Magnetic moments of RbGdSiSe4 (P212121)

The starting structure is that of RbSmGeSe4 (P212121), with Sm replaced by Gd, and Ge replaced by Si.

VASP relaxed the atoms and the lattice in PBE+U, with PBE PAW potentials (Si, Se, Rb_sv, Gd), a 520 eV cutoff, Gaussian smearing of 0.05 eV, U = 6 eV on Gd f and 4×3×1 k-points along the computed cell's own vectors. The spins are collinear and spin–orbit coupling is left out, so no moment has an orbital part. An atom's moment is the part within a sphere round it, so the atoms' moments needn't add up to the cell's. In a test, a search of spin orders like the one below ended with antiparallel spins for three in four known antiferromagnets, and with parallel ones for seven in eight ferromagnets.

Computing times, on virtual CPUs of a shared Intel Xeon server
Method | k-points | Work | Runs | Total CPU time
PBE+U (VASP) | 4×3×1 | 1 cell of 28 atoms, relaxed | 4 | 7 h
A total includes any relaxation, mostly from another method's geometry, and further runs for band edges, spin states, other properties or references, whose cells and meshes can differ.

The PBE+U formation energy is against the pure elements, each relaxed by the same method. It includes the fitted corrections of Wang et al. (2021) that the Materials Project uses: −0.472 eV for each Se. In a test on known compounds, such values lay typically 0.05 eV per atom from measured enthalpies, and over 0.18 in one case of ten. It doesn't show whether the crystal is stable against other compounds.

The crystal is orthorhombic, P212121 (No. 19), with a = 6.756 Å, b = 7.058 Å, c = 18.062 Å. These and the sites are of the conventional cell, and the computed one has 28 atoms.

Element | Site | Position | Spin moment in PBE+U (μB)
Si | 4a | 0.2110, 0.0132, 0.3346 | 0.00
Se | 4a | 0.1065, 0.0744, 0.2165 | −0.02
Se | 4a | 0.4384, 0.2475, 0.3578 | −0.02
Se | 4a | 0.0547, 0.5113, 0.0887 | −0.01
Se | 4a | 0.6022, 0.2433, 0.1512 | −0.02
Rb | 4a | 0.0262, 0.5029, 0.4675 | 0.00
Gd | 4a | 0.2913, 0.4760, 0.2263 | 6.88

Property | Method and value
Net spin moment of the 28-atom cell | PBE+U gives 28.00 μB
Formation energy | PBE+U gives −1.506 eV/atom
Volume | PBE+U gives 30.76 Å³ per atom

In PBE+U the state given has parallel spins, and a gap at the computed k-points. Its spins started with sizes of 7 μB on Gd. The crystal was first relaxed from a start with parallel spins, and two other patterns of signs were then tried at that geometry. The first state is the one given. The nearest other had antiparallel spins that cancel, and lay within 1 meV per atom of Gd of it, above or below. So small a difference leaves the true order open. The relaxation kept the symmetry of the atoms and their starting spins. Any distortions of under 0.02 Å were then averaged out.